Relaxed structures: Cu5ZnO8

One point defect at a time was put into Cu5ZnO8: O vacancy (next to 4 Cu); Zn-on-Cu antisite (4-fold site). The perfect cell has 28 atoms. Its lattice was held, and the atoms relaxed.

A neutral O vacancy (next to 4 Cu) in Cu5ZnO8 (F-43m), 28-atom cell, spin-polarized, relaxed in r2SCAN:
27
Lattice="0 4.1213 4.1213 0 4.1213 -4.1213 -8.2426 0 0" pbc="T T T"
O -5.209 3.011 -1.111
O -0.932 3.017 -1.104
Cu -7.231 3.057 -1.064
O -2.917 5.326 -1.068
O -7.405 5.054 -0.968
Cu -1.051 5.121 -1.024
Cu -4.087 4.13 0.009
Cu -8.022 0.295 0.295
O -7.405 3.153 0.933
O -0.979 4.976 0.855
O -3.152 7.296 0.858
O -5.057 0.959 0.959
Cu -3.104 1.04 1.04
Cu -1.051 3.097 1
Cu -7.206 5.132 1.01
Cu -5.159 7.205 1.018
O -5.242 5.219 1.098
O -7.125 7.101 1.097
O -1.095 1.24 1.24
O -2.917 3.054 1.205
Zn -2.101 6.104 1.983
Zn -6.238 2.066 2.066
O -7.125 5.218 2.98
Cu -3.088 3.087 3.087
Cu -5.159 5.139 3.084
O -5.197 3.187 3.187
O -3.152 4.979 3.174

A neutral O vacancy (next to 4 Cu) in Cu5ZnO8 (F-43m), 28-atom cell, spin-polarized, relaxed in PBEsol:
27
Lattice="0 4.118 4.118 0 4.118 -4.118 -8.2359 0 0" pbc="T T T"
O -5.196 2.999 -1.119
O -0.92 3.013 -1.105
O -2.927 5.308 -1.073
Cu -7.228 3.068 -1.05
O -7.391 5.051 -0.957
Cu -1.056 5.115 -1.027
Cu -4.097 4.116 -0.002
Cu -7.97 0.312 0.312
O -7.391 3.161 0.933
O -0.982 4.971 0.853
O -3.153 7.278 0.852
O -5.061 0.954 0.954
Cu -3.1 1.032 1.032
Cu -1.056 3.091 0.997
Cu -7.202 5.137 1.019
Cu -5.149 7.194 1.018
O -5.223 5.213 1.095
O -7.127 7.11 1.114
O -1.091 1.232 1.232
O -2.927 3.045 1.19
Zn -2.098 6.098 1.98
Zn -6.231 2.06 2.06
O -7.127 5.232 2.992
Cu -3.084 3.075 3.075
Cu -5.149 5.136 3.076
O -5.223 3.204 3.204
O -3.153 4.97 3.16

A neutral Zn-on-Cu antisite (4-fold site) in Cu5ZnO8 (F-43m), 28-atom cell, spin-polarized, relaxed in r2SCAN:
{"group": "P-4m2", "cell": {"a": 5.828, "c": 8.243}, "sites": [["Cu", "1c", 0.5, 0.5, 0.5], ["Cu", "4j", 0, 0.2507, 0.6247], ["Cu", "4k", 0.2502, 0.5, 0.8746], ["O", "4j", 0, 0.2274, 0.3859], ["O", "4j", 0, 0.2722, 0.8634], ["O", "4k", 0.23, 0.5, 0.634], ["O", "4k", 0.272, 0.5, 0.1144], ["Zn", "1a", 0, 0, 0], ["Zn", "2g", 0, 0.5, 0.2506]]}

A neutral Zn-on-Cu antisite (4-fold site) in Cu5ZnO8 (F-43m), 28-atom cell, spin-polarized, relaxed in PBEsol:
{"group": "P-4m2", "cell": {"a": 5.824, "c": 8.236}, "sites": [["Cu", "1c", 0.5, 0.5, 0.5], ["Cu", "4j", 0, 0.2512, 0.6243], ["Cu", "4k", 0.2505, 0.5, 0.874], ["O", "4j", 0, 0.2279, 0.3864], ["O", "4j", 0, 0.272, 0.8624], ["O", "4k", 0.2312, 0.5, 0.6331], ["O", "4k", 0.2717, 0.5, 0.1141], ["Zn", "1a", 0, 0, 0], ["Zn", "2g", 0, 0.5, 0.2512]]}
